Relaxed structures: BiS2

A uniaxial stress strained BiS2 along [001]. Positive strain is tensile. The atoms and the rest of the lattice relaxed, so that the only stress is the imposed one.

BiS2 (C2/m), relaxed in r2SCAN+D3(BJ) (VASP):
{"group": "C2/m", "cell": {"a": 15.817, "b": 4.018, "c": 11.411, "beta": 127.48}, "sites": [["Bi", "4i", 0.1055, 0, 0.3852], ["Bi", "4i", 0.2027, 0, 0.1042], ["S", "4i", 0.0356, 0.5, 0.9483], ["S", "4i", 0.0769, 0.5, 0.535], ["S", "4i", 0.1564, 0, 0.8411], ["S", "4i", 0.2131, 0.5, 0.349]]}

BiS2 (C2/m), -1.6% uniaxial strain along [001], relaxed in r2SCAN+D3(BJ) (VASP):
{"group": "C2/m", "cell": {"a": 15.791, "b": 4.03, "c": 11.226, "beta": 127.22}, "sites": [["Bi", "4i", 0.1044, 0, 0.3812], ["Bi", "4i", 0.2035, 0, 0.1064], ["S", "4i", 0.036, 0.5, 0.9478], ["S", "4i", 0.0761, 0.5, 0.5328], ["S", "4i", 0.1567, 0, 0.8391], ["S", "4i", 0.2143, 0.5, 0.3491]]}

BiS2 (C2/m), -1.6% uniaxial strain along [001], relaxed in rev-vdW-DF2 (VASP):
{"group": "C2/m", "cell": {"a": 15.877, "b": 4.038, "c": 11.167, "beta": 127.54}, "sites": [["Bi", "4i", 0.101, 0, 0.3732], ["Bi", "4i", 0.2067, 0, 0.1125], ["S", "4i", 0.0364, 0.5, 0.9471], ["S", "4i", 0.0761, 0.5, 0.531], ["S", "4i", 0.1542, 0, 0.836], ["S", "4i", 0.2154, 0.5, 0.3481]]}

BiS2 (C2/m), -0.8% uniaxial strain along [001], relaxed in r2SCAN+D3(BJ) (VASP):
{"group": "C2/m", "cell": {"a": 15.805, "b": 4.024, "c": 11.317, "beta": 127.35}, "sites": [["Bi", "4i", 0.1049, 0, 0.3831], ["Bi", "4i", 0.2031, 0, 0.1053], ["S", "4i", 0.0358, 0.5, 0.948], ["S", "4i", 0.0765, 0.5, 0.5339], ["S", "4i", 0.1566, 0, 0.8401], ["S", "4i", 0.2137, 0.5, 0.349]]}

BiS2 (C2/m), -0.8% uniaxial strain along [001], relaxed in rev-vdW-DF2 (VASP):
{"group": "C2/m", "cell": {"a": 15.892, "b": 4.032, "c": 11.258, "beta": 127.68}, "sites": [["Bi", "4i", 0.1017, 0, 0.3754], ["Bi", "4i", 0.2062, 0, 0.1113], ["S", "4i", 0.0362, 0.5, 0.9474], ["S", "4i", 0.0765, 0.5, 0.5321], ["S", "4i", 0.1541, 0, 0.8369], ["S", "4i", 0.2148, 0.5, 0.3479]]}

BiS2 (C2/m), +0.8% uniaxial strain along [001], relaxed in r2SCAN+D3(BJ) (VASP):
{"group": "C2/m", "cell": {"a": 15.83, "b": 4.013, "c": 11.5, "beta": 127.61}, "sites": [["Bi", "4i", 0.106, 0, 0.3871], ["Bi", "4i", 0.2024, 0, 0.1032], ["S", "4i", 0.0355, 0.5, 0.9487], ["S", "4i", 0.0772, 0.5, 0.536], ["S", "4i", 0.1562, 0, 0.842], ["S", "4i", 0.2124, 0.5, 0.349]]}

BiS2 (C2/m), +0.8% uniaxial strain along [001], relaxed in rev-vdW-DF2 (VASP):
{"group": "C2/m", "cell": {"a": 15.92, "b": 4.02, "c": 11.439, "beta": 127.98}, "sites": [["Bi", "4i", 0.1029, 0, 0.3795], ["Bi", "4i", 0.2055, 0, 0.1092], ["S", "4i", 0.0359, 0.5, 0.948], ["S", "4i", 0.0773, 0.5, 0.5342], ["S", "4i", 0.1538, 0, 0.8389], ["S", "4i", 0.2135, 0.5, 0.3476]]}

BiS2 (C2/m), +1.6% uniaxial strain along [001], relaxed in r2SCAN+D3(BJ) (VASP):
{"group": "C2/m", "cell": {"a": 15.841, "b": 4.009, "c": 11.592, "beta": 127.74}, "sites": [["Bi", "4i", 0.1066, 0, 0.3891], ["Bi", "4i", 0.2022, 0, 0.1022], ["S", "4i", 0.0354, 0.5, 0.949], ["S", "4i", 0.0776, 0.5, 0.5371], ["S", "4i", 0.156, 0, 0.8431], ["S", "4i", 0.2117, 0.5, 0.349]]}

BiS2 (C2/m), +1.6% uniaxial strain along [001], relaxed in rev-vdW-DF2 (VASP):
{"group": "C2/m", "cell": {"a": 15.932, "b": 4.015, "c": 11.53, "beta": 128.11}, "sites": [["Bi", "4i", 0.1036, 0, 0.3817], ["Bi", "4i", 0.2051, 0, 0.1081], ["S", "4i", 0.0358, 0.5, 0.9483], ["S", "4i", 0.0777, 0.5, 0.5353], ["S", "4i", 0.1537, 0, 0.8399], ["S", "4i", 0.2128, 0.5, 0.3475]]}

BiS2 (C2/m), +1.6% uniaxial strain along [001], other dimensions held, relaxed in r2SCAN+D3(BJ) (VASP):
{"group": "C2/m", "cell": {"a": 15.914, "b": 4.018, "c": 11.591, "beta": 127.94}, "sites": [["Bi", "4i", 0.1067, 0, 0.3888], ["Bi", "4i", 0.2026, 0, 0.1024], ["S", "4i", 0.0355, 0.5, 0.9494], ["S", "4i", 0.0772, 0.5, 0.5363], ["S", "4i", 0.1561, 0, 0.8427], ["S", "4i", 0.2115, 0.5, 0.3489]]}

BiS2 (C2/m), +1.6% uniaxial strain along [001], other dimensions held, relaxed in rev-vdW-DF2 (VASP):
{"group": "C2/m", "cell": {"a": 16.002, "b": 4.025, "c": 11.53, "beta": 128.28}, "sites": [["Bi", "4i", 0.1037, 0, 0.3815], ["Bi", "4i", 0.2055, 0, 0.1081], ["S", "4i", 0.0358, 0.5, 0.9487], ["S", "4i", 0.0773, 0.5, 0.5347], ["S", "4i", 0.1538, 0, 0.8396], ["S", "4i", 0.2126, 0.5, 0.3474]]}
